Relaxed structures: NbMoN2

In NbMoN2, every Nb atom was replaced by V, Ta or W. Each began in the structure of NbMoN2, and the atoms and the lattice relaxed within its symmetry.

NbMoN2 (P-6m2), relaxed in TM (VASP):
{"group": "P-6m2", "cell": {"a": 2.906, "c": 5.714}, "sites": [["Mo", "1b", 0, 0, 0.5], ["N", "2h", "1/3", "2/3", 0.2539], ["Nb", "1a", 0, 0, 0]]}

NbMoN2 (P-6m2), relaxed in r2SCAN+D3(BJ) (our DFT code):
{"group": "P-6m2", "cell": {"a": 2.901, "c": 5.685}, "sites": [["Mo", "1b", 0, 0, 0.5], ["N", "2h", "1/3", "2/3", 0.2548], ["Nb", "1a", 0, 0, 0]]}

NbMoN2 (P-6m2), relaxed in HSE06 (our DFT code):
{"group": "P-6m2", "cell": {"a": 2.893, "c": 5.655}, "sites": [["Mo", "1b", 0, 0, 0.5], ["N", "2h", "1/3", "2/3", 0.2549], ["Nb", "1a", 0, 0, 0]]}

NbMoN2 (P-6m2), relaxed in optB88-vdW (CP2K):
{"group": "P-6m2", "cell": {"a": 2.933, "c": 5.757}, "sites": [["Mo", "1b", 0, 0, 0.5], ["N", "2h", "1/3", "2/3", 0.2548], ["Nb", "1a", 0, 0, 0]]}

VMoN2 (P-6m2), relaxed in r2SCAN (our DFT code):
{"group": "P-6m2", "cell": {"a": 2.808, "c": 5.45}, "sites": [["Mo", "1b", 0, 0, 0.5], ["N", "2h", "1/3", "2/3", 0.2412], ["V", "1a", 0, 0, 0]]}

VMoN2 (P-6m2), relaxed in TM (VASP):
{"group": "P-6m2", "cell": {"a": 2.809, "c": 5.472}, "sites": [["Mo", "1b", 0, 0, 0.5], ["N", "2h", "1/3", "2/3", 0.2409], ["V", "1a", 0, 0, 0]]}

VMoN2 (P-6m2), relaxed in r2SCAN+D3(BJ) (our DFT code):
{"group": "P-6m2", "cell": {"a": 2.797, "c": 5.434}, "sites": [["Mo", "1b", 0, 0, 0.5], ["N", "2h", "1/3", "2/3", 0.2409], ["V", "1a", 0, 0, 0]]}

VMoN2 (P-6m2), relaxed in HSE06 (our DFT code):
{"group": "P-6m2", "cell": {"a": 2.789, "c": 5.4}, "sites": [["Mo", "1b", 0, 0, 0.5], ["N", "2h", "1/3", "2/3", 0.2413], ["V", "1a", 0, 0, 0]]}

TaMoN2 (P-6m2), relaxed in r2SCAN (our DFT code):
{"group": "P-6m2", "cell": {"a": 2.907, "c": 5.71}, "sites": [["Mo", "1b", 0, 0, 0.5], ["N", "2h", "1/3", "2/3", 0.2496], ["Ta", "1a", 0, 0, 0]]}

TaMoN2 (P-6m2), relaxed in TM (VASP):
{"group": "P-6m2", "cell": {"a": 2.904, "c": 5.73}, "sites": [["Mo", "1b", 0, 0, 0.5], ["N", "2h", "1/3", "2/3", 0.2495], ["Ta", "1a", 0, 0, 0]]}

TaMoN2 (P-6m2), relaxed in r2SCAN+D3(BJ) (our DFT code):
{"group": "P-6m2", "cell": {"a": 2.897, "c": 5.696}, "sites": [["Mo", "1b", 0, 0, 0.5], ["N", "2h", "1/3", "2/3", 0.2498], ["Ta", "1a", 0, 0, 0]]}

TaMoN2 (P-6m2), relaxed in HSE06 (our DFT code):
{"group": "P-6m2", "cell": {"a": 2.892, "c": 5.682}, "sites": [["Mo", "1b", 0, 0, 0.5], ["N", "2h", "1/3", "2/3", 0.2504], ["Ta", "1a", 0, 0, 0]]}

TaMoN2 (P-6m2), relaxed in optB88-vdW (CP2K):
{"group": "P-6m2", "cell": {"a": 2.922, "c": 5.752}, "sites": [["Mo", "1b", 0, 0, 0.5], ["N", "2h", "1/3", "2/3", 0.2463], ["Ta", "1a", 0, 0, 0]]}

WMoN2 (P-6m2), relaxed in TM (VASP):
{"group": "P-6m2", "cell": {"a": 2.858, "c": 5.764}, "sites": [["Mo", "1b", 0, 0, 0.5], ["N", "2h", "1/3", "2/3", 0.2414], ["W", "1a", 0, 0, 0]]}

WMoN2 (P-6m2), relaxed in r2SCAN+D3(BJ) (our DFT code):
{"group": "P-6m2", "cell": {"a": 2.849, "c": 5.725}, "sites": [["Mo", "1b", 0, 0, 0.5], ["N", "2h", "1/3", "2/3", 0.2405], ["W", "1a", 0, 0, 0]]}

WMoN2 (P-6m2), relaxed in HSE06 (our DFT code):
{"group": "P-6m2", "cell": {"a": 2.84, "c": 5.708}, "sites": [["Mo", "1b", 0, 0, 0.5], ["N", "2h", "1/3", "2/3", 0.2408], ["W", "1a", 0, 0, 0]]}

WMoN2 (P-6m2), held on the lattice of NbMoN2, relaxed in r2SCAN (our DFT code):
{"group": "P-6m2", "cell": {"a": 2.912, "c": 5.699}, "sites": [["Mo", "1b", 0, 0, 0.5], ["N", "2h", "1/3", "2/3", 0.2399], ["W", "1a", 0, 0, 0]]}

WMoN2 (P-6m2), held on the lattice of NbMoN2, relaxed in PBEsol (our DFT code):
{"group": "P-6m2", "cell": {"a": 2.892, "c": 5.671}, "sites": [["Mo", "1b", 0, 0, 0.5], ["N", "2h", "1/3", "2/3", 0.2419], ["W", "1a", 0, 0, 0]]}

WMoN2 (P-6m2), held on the lattice of NbMoN2, relaxed in TM (VASP):
{"group": "P-6m2", "cell": {"a": 2.906, "c": 5.714}, "sites": [["Mo", "1b", 0, 0, 0.5], ["N", "2h", "1/3", "2/3", 0.2414], ["W", "1a", 0, 0, 0]]}

WMoN2 (P-6m2), held on the lattice of NbMoN2, relaxed in r2SCAN+D3(BJ) (our DFT code):
{"group": "P-6m2", "cell": {"a": 2.9, "c": 5.687}, "sites": [["Mo", "1b", 0, 0, 0.5], ["N", "2h", "1/3", "2/3", 0.2403], ["W", "1a", 0, 0, 0]]}

WMoN2 (P-6m2), held on the lattice of NbMoN2, relaxed in HSE06 (our DFT code):
{"group": "P-6m2", "cell": {"a": 2.893, "c": 5.655}, "sites": [["Mo", "1b", 0, 0, 0.5], ["N", "2h", "1/3", "2/3", 0.2405], ["W", "1a", 0, 0, 0]]}
